Monoclinic Bi6Te3S5 from first principles

Bi6Te3S5 was modelled from Bi3Te4 (R-3m) by replacing 62.5% of the Te by S in an ordered pattern.

How was it computed?
VASP relaxed the cell in r2SCAN+D3(BJ), with PBE PAW potentials (S, Te, Bi_d), a 450 eV cutoff, Gaussian smearing of 0.1 eV. A copy was also relaxed with rev-vdW-DF2 (Quantum ESPRESSO).

Computing times, on virtual CPUs of a shared Intel Xeon server
Method | k-points | One run
r2SCAN+D3(BJ) (VASP) | 7×4×7 | not given
r2SCAN+D3(BJ) (GPAW) | 7×4×7 | 40 min on 8 CPUs
rev-vdW-DF2 (Quantum ESPRESSO) | 7×4×7 | not given
r2SCAN+rVV10 (VASP) | 7×4×7 | not given
One run is the wall time to compute the 14-atom cell from scratch, at fixed geometry with those k-points, plus any analysis of its bands, orbitals and charges, which differs between methods.

The formation energy's elemental references include the S8 molecule. The density of states is a broadened average over interpolated bands, and can be 20% or more from the value at the Fermi level itself. The k-mesh alone changes the proportions of a cell here by 9.7%, so axial ratios and single lattice constants are uncertain by about that much.

Where are the atoms?
The crystal is monoclinic (Cm). Its primitive cell in extended XYZ format, in Å:
14
Lattice="-4.1841 0 0 0 -7.5465 0.005 2.092 1.25 13.0186" pbc="T T T"
S 0 -0.506 4.806
S -2.092 -3.585 4.995
S 0 -0.047 11.312
S -2.092 -3.677 11.403
S 0 -2.364 1.328
Te 0 -2.584 7.811
Te -2.092 -6.296 7.777
Te -2.092 -6.091 1.84
Bi 0 -7.429 0.056
Bi 0 -2.316 12.864
Bi 0 -5.21 4.473
Bi -2.092 -1.469 3.432
Bi 0 -5.02 9.534
Bi -2.092 -1.256 9.537

What does the calculation predict?
Formation energy (eV/atom): r2SCAN+D3(BJ) gives −0.295, rev-vdW-DF2 gives −0.289
Volume per atom (Å³): r2SCAN+D3(BJ) gives 29.36, rev-vdW-DF2 gives 29.43
Density of states within 0.4 eV of E_F (states/eV per atom): r2SCAN+D3(BJ) gives 0.24, rev-vdW-DF2 gives 0.31

It has no band gap in r2SCAN+D3(BJ), and the states at the Fermi level are mainly Bi p.